Computed properties of FeCdSn2SbAs3 (Cm)

This crystal was built from BeCdSn2As4 (I-42m) by replacing 25% of the As by Sb in an ordered pattern, then replacing Be by Fe.

Our DFT code relaxed the cell in r2SCAN, with our DFT code's soft PAW datasets, plane waves to 500 eV, Gaussian smearing of 0.1 eV. That geometry also served for the hybrid HSE06 (our DFT code). A copy was also relaxed with PBEsol (our DFT code).

Computing times, on virtual CPUs of a shared AMD EPYC server
Method | k-points | One run
r2SCAN (our DFT code) | 8×8×8 | 5.6 min on 8 CPUs
r2SCAN (VASP) | 8×8×8 | not given
PBEsol (our DFT code) | 8×8×8 | 3 min on 4 CPUs
r2SCAN+rVV10 (our DFT code) | 8×8×8 | 4.6 min on 4 CPUs
MS1 (VASP) | 8×8×8 | not given
HSE06 (our DFT code) | 8×8×8 | 3.7 min on 16 CPUs
HSEsol (our DFT code) | 5×5×5 | 2 min on 8 CPUs
One run is the wall time to compute the 8-atom cell from scratch, at fixed geometry with those k-points, plus any analysis of its bands, orbitals and charges, which differs between methods.

r2SCAN tends to overstate a metal's moments. HSE06 tends to make a metal's bands too wide and its moments too large, so a GGA is often nearer to measurement. The density of states is a broadened average over interpolated bands, and can be 20% or more from the value at the Fermi level itself. Bulk FeCdSn2SbAs3 was computed with parallel spins. At its relaxed geometry under PBEsol, the lower of two antiparallel starts ends about 65 meV per magnetic atom lower, so the moment, gap and stability given are not the ground state's. That test may not hold for r2SCAN, which finds much larger moments.

The crystal is monoclinic, Cm (No. 8), with a = 8.496 Å, b = 8.621 Å, c = 7.450 Å, β = 124.4°. Its sites are Fe 2a (0.025, 0, 0.014); Sb 2a (0.653, 0, 0.773); As 4b (0.116, 0.235, 0.232), 2a (0.111, 0, 0.754); Cd 2a (0.489, 0, 0.010); Sn 4b (0.495, 0.258, 0.492).

At 0 K, the machine-learned potential PET-OMat-S finds no imaginary vibration in a supercell of 64 atoms.

Property | r2SCAN | HSE06 | PBEsol
Formation energy (eV/atom) | −0.041 | n/a | 0.083
Spin moment per atom (μB) | 0.49 | 0.50 | 0.33
Volume per atom (Å³) | 28.12 | n/a | 27.02
Density of states at E_F (states/eV per atom) | 0.11 | 0.02 | 0.64

It has no band gap in r2SCAN, and the states at the Fermi level are mainly As p and Fe d. It has none in HSE06 either.